Relaxed structures: Cs5CuAs2

In Cs5CuAs2, every Cs atom was replaced by Na, K or Rb. Each began in the structure of Cs5CuAs2, and the atoms and the lattice relaxed within its symmetry.

Cs5CuAs2 (R-3m), relaxed in HSE06 (VASP):
{"group": "R-3m", "cell": {"a": 6.252, "c": 28.13}, "sites": [["As", "6c", 0, 0, 0.4165], ["Cs", "3a", 0, 0, 0], ["Cs", "6c", 0, 0, 0.1389], ["Cs", "6c", 0, 0, 0.2837], ["Cu", "3b", 0, 0, 0.5]]}

Cs5CuAs2 (R-3m), relaxed in PBEsol (VASP):
{"group": "R-3m", "cell": {"a": 6.125, "c": 27.509}, "sites": [["As", "6c", 0, 0, 0.4158], ["Cs", "3a", 0, 0, 0], ["Cs", "6c", 0, 0, 0.1392], ["Cs", "6c", 0, 0, 0.2837], ["Cu", "3b", 0, 0, 0.5]]}

Cs5CuAs2 (R-3m), relaxed in GAM (VASP):
{"group": "R-3m", "cell": {"a": 6.496, "c": 29.22}, "sites": [["As", "6c", 0, 0, 0.4176], ["Cs", "3a", 0, 0, 0], ["Cs", "6c", 0, 0, 0.1385], ["Cs", "6c", 0, 0, 0.2836], ["Cu", "3b", 0, 0, 0.5]]}

Na5CuAs2 (R-3m), relaxed in PBEsol (VASP):
{"group": "R-3m", "cell": {"a": 5.022, "c": 24.565}, "sites": [["As", "6c", 0, 0, 0.4071], ["Cu", "3b", 0, 0, 0.5], ["Na", "3a", 0, 0, 0], ["Na", "6c", 0, 0, 0.1274], ["Na", "6c", 0, 0, 0.2806]]}

Na5CuAs2 (R-3m), relaxed in r2SCAN (VASP):
{"group": "R-3m", "cell": {"a": 5.008, "c": 24.628}, "sites": [["As", "6c", 0, 0, 0.4072], ["Cu", "3b", 0, 0, 0.5], ["Na", "3a", 0, 0, 0], ["Na", "6c", 0, 0, 0.1265], ["Na", "6c", 0, 0, 0.2821]]}

Na5CuAs2 (R-3m), relaxed in GAM (VASP):
{"group": "R-3m", "cell": {"a": 5.177, "c": 25.523}, "sites": [["As", "6c", 0, 0, 0.408], ["Cu", "3b", 0, 0, 0.5], ["Na", "3a", 0, 0, 0], ["Na", "6c", 0, 0, 0.126], ["Na", "6c", 0, 0, 0.2816]]}

K5CuAs2 (R-3m), relaxed in GAM (VASP):
{"group": "R-3m", "cell": {"a": 5.853, "c": 27.503}, "sites": [["As", "6c", 0, 0, 0.4131], ["Cu", "3b", 0, 0, 0.5], ["K", "3a", 0, 0, 0], ["K", "6c", 0, 0, 0.1327], ["K", "6c", 0, 0, 0.2827]]}

Rb5CuAs2 (R-3m), relaxed in PBEsol (VASP):
{"group": "R-3m", "cell": {"a": 5.893, "c": 26.972}, "sites": [["As", "6c", 0, 0, 0.4142], ["Cu", "3b", 0, 0, 0.5], ["Rb", "3a", 0, 0, 0], ["Rb", "6c", 0, 0, 0.1374], ["Rb", "6c", 0, 0, 0.2831]]}

Rb5CuAs2 (R-3m), relaxed in r2SCAN (VASP):
{"group": "R-3m", "cell": {"a": 5.953, "c": 27.159}, "sites": [["As", "6c", 0, 0, 0.4147], ["Cu", "3b", 0, 0, 0.5], ["Rb", "3a", 0, 0, 0], ["Rb", "6c", 0, 0, 0.1385], ["Rb", "6c", 0, 0, 0.2834]]}

Rb5CuAs2 (R-3m), relaxed in GAM (VASP):
{"group": "R-3m", "cell": {"a": 6.135, "c": 28.298}, "sites": [["As", "6c", 0, 0, 0.4153], ["Cu", "3b", 0, 0, 0.5], ["Rb", "3a", 0, 0, 0], ["Rb", "6c", 0, 0, 0.1353], ["Rb", "6c", 0, 0, 0.2831]]}

Rb5CuAs2 (R-3m), held on the lattice of Cs5CuAs2, relaxed in HSE06 (VASP):
{"group": "R-3m", "cell": {"a": 6.252, "c": 28.137}, "sites": [["As", "6c", 0, 0, 0.416], ["Cu", "3b", 0, 0, 0.5], ["Rb", "3a", 0, 0, 0], ["Rb", "6c", 0, 0, 0.1364], ["Rb", "6c", 0, 0, 0.2838]]}

Rb5CuAs2 (R-3m), held on the lattice of Cs5CuAs2, relaxed in PBEsol (VASP):
{"group": "R-3m", "cell": {"a": 6.125, "c": 27.509}, "sites": [["As", "6c", 0, 0, 0.4153], ["Cu", "3b", 0, 0, 0.5], ["Rb", "3a", 0, 0, 0], ["Rb", "6c", 0, 0, 0.1373], ["Rb", "6c", 0, 0, 0.2837]]}

Rb5CuAs2 (R-3m), held on the lattice of Cs5CuAs2, relaxed in r2SCAN (VASP):
{"group": "R-3m", "cell": {"a": 6.243, "c": 27.913}, "sites": [["As", "6c", 0, 0, 0.4162], ["Cu", "3b", 0, 0, 0.5], ["Rb", "3a", 0, 0, 0], ["Rb", "6c", 0, 0, 0.1381], ["Rb", "6c", 0, 0, 0.2841]]}

Rb5CuAs2 (R-3m), held on the lattice of Cs5CuAs2, relaxed in GAM (VASP):
{"group": "R-3m", "cell": {"a": 6.496, "c": 29.233}, "sites": [["As", "6c", 0, 0, 0.4173], ["Cu", "3b", 0, 0, 0.5], ["Rb", "3a", 0, 0, 0], ["Rb", "6c", 0, 0, 0.135], ["Rb", "6c", 0, 0, 0.2843]]}
